Monoclinic ZrAg5 from first principles

The starting structure is a calculated one from the Alexandria database (agm003283630).

We optimised the atoms and lattice with plane-wave r2SCAN in our DFT code, keeping the symmetry. For comparison we relaxed it with PBEsol (our DFT code) and the machine-learned potential MACE-MPA-0.

Computing times, on virtual CPUs of a shared AMD EPYC server
Method | k-points | One run
r2SCAN (our DFT code) | 12×12×12 | 2.4 min on 2 CPUs
r2SCAN (VASP) | 12×12×12 | not given
PBEsol (our DFT code) | 12×12×12 | 79 s on 2 CPUs
r2SCAN+SOC (our DFT code) | 12×12×12 | 2.9 min on 8 CPUs
SCAN+rVV10 (VASP) | 12×12×12 | not given
HSE06 (our DFT code) | 11×11×11 | 1.8 min on 16 CPUs
HISS (our DFT code) | 11×11×11 | 1.8 min on 16 CPUs
MACE-MPA-0 | n/a | under 1 s on 1 CPU
One run is the wall time to compute the 6-atom cell from scratch, at fixed geometry with those k-points, plus any analysis of its bands, orbitals and charges, which differs between methods.

The density of states is a broadened average over interpolated bands, and can be 20% or more from the value at the Fermi level itself.

Property | r2SCAN | PBEsol | MACE-MPA-0
Formation energy (eV/atom) | 0.012 | −0.023 | 0.009
Volume per atom (Å³) | 18.04 | 17.42 | 18.65
Bulk modulus (GPa) | n/a | 119 | 91
Density of states at E_F (states/eV per atom) | 0.45 | 0.46 | n/a
Shear modulus (GPa) | n/a | 38 | 25
Debye temperature from elasticity (K) | n/a | 253 | 208
Highest phonon at Γ (cm⁻¹) | n/a | 190 | 156

It has no band gap in r2SCAN. It has none in HSE06 or HISS either.

At 0 K, PBEsol finds no imaginary vibration at the zone centre.

Monoclinic, C2/m (No. 12), with a = 9.808 Å, b = 2.933 Å, c = 8.329 Å, β = 115.4°
Zr 2d (0, 1/2, 1/2)
Ag 2b (0, 1/2, 0), 4i (0.834, 0, 0.161), 4i (0.170, 0, 0.327)